Relaxed structures: Cs2PtF6

The amount of O in Cs2PtF6 was varied, by putting it in place of one F atom in cells of 36 and 9 atoms. In each cell the atoms and the lattice relaxed.

O substituting for F in Cs2PtF6 (Fm-3m), 4.17% O, spin-polarized, relaxed in PBEsol (VASP):
{"group": "P4mm", "cell": {"a": 8.95, "c": 9.021}, "sites": [["Cs", "4d", 0.2501, 0.2501, 0.7487], ["Cs", "4d", 0.2504, 0.2504, 0.2511], ["F", "1a", 0, 0, 0.2167], ["F", "1a", 0, 0, 0.7836], ["F", "1b", 0.5, 0.5, 0.2169], ["F", "2c", 0, 0.5, 0.2832], ["F", "2c", 0, 0.5, 0.7163], ["F", "4e", 0, 0.2182, 0.0002], ["F", "4e", 0, 0.2818, 0.4997], ["F", "4f", 0.2182, 0.5, 0.4997], ["F", "4f", 0.2824, 0.5, 0.0003], ["O", "1b", 0.5, 0.5, 0.7896], ["Pt", "1a", 0, 0, 0.0002], ["Pt", "1b", 0.5, 0.5, 0.9955], ["Pt", "2c", 0, 0.5, 0.4997]]}

O substituting for F in Cs2PtF6 (Fm-3m), 16.7% O, spin-polarized, relaxed in PBEsol (VASP):
9
Lattice="0 4.6129 4.4116 4.4116 0 4.4116 4.4116 4.6129 0" pbc="T T T"
F 4.412 4.61 1.946
Cs 2.206 2.316 2.206
F 4.412 1.949 4.412
F 1.946 4.61 4.412
F 6.877 4.61 4.412
O 4.412 7.318 4.412
Pt 4.412 9.178 4.412
Cs 6.617 6.929 6.617
F 4.412 4.61 6.877
